Relaxed structures: LaNbO4

A uniaxial stress strained LaNbO4 along [001]. Positive strain is tensile. The atoms and the rest of the lattice relaxed, so that the only stress is the imposed one.

LaNbO4 (I41/a), relaxed in SOGGA (VASP):
{"group": "I4_1/a", "origin": 2, "cell": {"a": 5.356, "c": 11.444}, "sites": [["La", "4b", 0, 0.25, 0.625], ["Nb", "4a", 0, 0.25, 0.125], ["O", "16f", 0.1655, 0.0074, 0.2126]]}

LaNbO4 (I41/a), -3% uniaxial strain along [001], relaxed in r2SCAN (our DFT code):
{"group": "I4_1/a", "origin": 2, "cell": {"a": 5.444, "c": 11.276}, "sites": [["La", "4b", 0, 0.25, 0.625], ["Nb", "4a", 0, 0.25, 0.125], ["O", "16f", 0.1642, 0.0103, 0.2131]]}

LaNbO4 (I41/a), -3% uniaxial strain along [001], relaxed in PBEsol (our DFT code):
{"group": "I4_1/a", "origin": 2, "cell": {"a": 5.407, "c": 11.153}, "sites": [["La", "4b", 0, 0.25, 0.625], ["Nb", "4a", 0, 0.25, 0.125], ["O", "16f", 0.1678, 0.0106, 0.2143]]}

LaNbO4 (I41/a), -3% uniaxial strain along [001], relaxed in SOGGA (VASP):
{"group": "I4_1/a", "origin": 2, "cell": {"a": 5.392, "c": 11.101}, "sites": [["La", "4b", 0, 0.25, 0.625], ["Nb", "4a", 0, 0.25, 0.125], ["O", "16f", 0.1695, 0.0113, 0.2148]]}

LaNbO4 (I41/a), -3% uniaxial strain along [001], relaxed in r2SCAN+SOC (our DFT code):
{"group": "I4_1/a", "origin": 2, "cell": {"a": 5.444, "c": 11.276}, "sites": [["La", "4b", 0, 0.25, 0.625], ["Nb", "4a", 0, 0.25, 0.125], ["O", "16f", 0.1642, 0.0102, 0.2131]]}

LaNbO4 (I41/a), -1.5% uniaxial strain along [001], relaxed in r2SCAN (our DFT code):
{"group": "I4_1/a", "origin": 2, "cell": {"a": 5.425, "c": 11.45}, "sites": [["La", "4b", 0, 0.25, 0.625], ["Nb", "4a", 0, 0.25, 0.125], ["O", "16f", 0.1625, 0.0085, 0.212]]}

LaNbO4 (I41/a), -1.5% uniaxial strain along [001], relaxed in PBEsol (our DFT code):
{"group": "I4_1/a", "origin": 2, "cell": {"a": 5.388, "c": 11.326}, "sites": [["La", "4b", 0, 0.25, 0.625], ["Nb", "4a", 0, 0.25, 0.125], ["O", "16f", 0.1659, 0.0087, 0.2132]]}

LaNbO4 (I41/a), -1.5% uniaxial strain along [001], relaxed in SOGGA (VASP):
{"group": "I4_1/a", "origin": 2, "cell": {"a": 5.374, "c": 11.273}, "sites": [["La", "4b", 0, 0.25, 0.625], ["Nb", "4a", 0, 0.25, 0.125], ["O", "16f", 0.1674, 0.0093, 0.2137]]}

LaNbO4 (I41/a), -1.5% uniaxial strain along [001], relaxed in r2SCAN+SOC (our DFT code):
{"group": "I4_1/a", "origin": 2, "cell": {"a": 5.425, "c": 11.45}, "sites": [["La", "4b", 0, 0.25, 0.625], ["Nb", "4a", 0, 0.25, 0.125], ["O", "16f", 0.1625, 0.0084, 0.212]]}

LaNbO4 (I41/a), +1.5% uniaxial strain along [001], relaxed in r2SCAN (our DFT code):
{"group": "I4_1/a", "origin": 2, "cell": {"a": 5.388, "c": 11.799}, "sites": [["La", "4b", 0, 0.25, 0.625], ["Nb", "4a", 0, 0.25, 0.125], ["O", "16f", 0.1595, 0.0051, 0.2099]]}

LaNbO4 (I41/a), +1.5% uniaxial strain along [001], relaxed in PBEsol (our DFT code):
{"group": "I4_1/a", "origin": 2, "cell": {"a": 5.352, "c": 11.67}, "sites": [["La", "4b", 0, 0.25, 0.625], ["Nb", "4a", 0, 0.25, 0.125], ["O", "16f", 0.1624, 0.0051, 0.211]]}

LaNbO4 (I41/a), +1.5% uniaxial strain along [001], relaxed in SOGGA (VASP):
{"group": "I4_1/a", "origin": 2, "cell": {"a": 5.338, "c": 11.616}, "sites": [["La", "4b", 0, 0.25, 0.625], ["Nb", "4a", 0, 0.25, 0.125], ["O", "16f", 0.1636, 0.0055, 0.2115]]}

LaNbO4 (I41/a), +1.5% uniaxial strain along [001], relaxed in r2SCAN+SOC (our DFT code):
{"group": "I4_1/a", "origin": 2, "cell": {"a": 5.388, "c": 11.799}, "sites": [["La", "4b", 0, 0.25, 0.625], ["Nb", "4a", 0, 0.25, 0.125], ["O", "16f", 0.1595, 0.005, 0.2099]]}

LaNbO4 (I41/a), +3% uniaxial strain along [001], relaxed in r2SCAN (our DFT code):
{"group": "I4_1/a", "origin": 2, "cell": {"a": 5.37, "c": 11.974}, "sites": [["La", "4b", 0, 0.25, 0.625], ["Nb", "4a", 0, 0.25, 0.125], ["O", "16f", 0.1582, 0.0035, 0.2089]]}

LaNbO4 (I41/a), +3% uniaxial strain along [001], relaxed in PBEsol (our DFT code):
{"group": "I4_1/a", "origin": 2, "cell": {"a": 5.334, "c": 11.843}, "sites": [["La", "4b", 0, 0.25, 0.625], ["Nb", "4a", 0, 0.25, 0.125], ["O", "16f", 0.1608, 0.0034, 0.21]]}

LaNbO4 (I41/a), +3% uniaxial strain along [001], relaxed in SOGGA (VASP):
{"group": "I4_1/a", "origin": 2, "cell": {"a": 5.321, "c": 11.788}, "sites": [["La", "4b", 0, 0.25, 0.625], ["Nb", "4a", 0, 0.25, 0.125], ["O", "16f", 0.1619, 0.0038, 0.2105]]}

LaNbO4 (I41/a), +3% uniaxial strain along [001], relaxed in r2SCAN+SOC (our DFT code):
{"group": "I4_1/a", "origin": 2, "cell": {"a": 5.369, "c": 11.973}, "sites": [["La", "4b", 0, 0.25, 0.625], ["Nb", "4a", 0, 0.25, 0.125], ["O", "16f", 0.1582, 0.0035, 0.2088]]}

LaNbO4 (I41/a), +3% uniaxial strain along [001], other dimensions held, relaxed in r2SCAN (our DFT code):
{"group": "I4_1/a", "origin": 2, "cell": {"a": 5.406, "c": 11.974}, "sites": [["La", "4b", 0, 0.25, 0.625], ["Nb", "4a", 0, 0.25, 0.125], ["O", "16f", 0.1567, 0.0035, 0.2085]]}

LaNbO4 (I41/a), +3% uniaxial strain along [001], other dimensions held, relaxed in PBEsol (our DFT code):
{"group": "I4_1/a", "origin": 2, "cell": {"a": 5.37, "c": 11.843}, "sites": [["La", "4b", 0, 0.25, 0.625], ["Nb", "4a", 0, 0.25, 0.125], ["O", "16f", 0.1592, 0.0033, 0.2095]]}

LaNbO4 (I41/a), +3% uniaxial strain along [001], other dimensions held, relaxed in SOGGA (VASP):
{"group": "I4_1/a", "origin": 2, "cell": {"a": 5.356, "c": 11.788}, "sites": [["La", "4b", 0, 0.25, 0.625], ["Nb", "4a", 0, 0.25, 0.125], ["O", "16f", 0.1603, 0.0036, 0.21]]}

LaNbO4 (I41/a), +3% uniaxial strain along [001], other dimensions held, relaxed in r2SCAN+SOC (our DFT code):
{"group": "I4_1/a", "origin": 2, "cell": {"a": 5.406, "c": 11.973}, "sites": [["La", "4b", 0, 0.25, 0.625], ["Nb", "4a", 0, 0.25, 0.125], ["O", "16f", 0.1567, 0.0035, 0.2085]]}
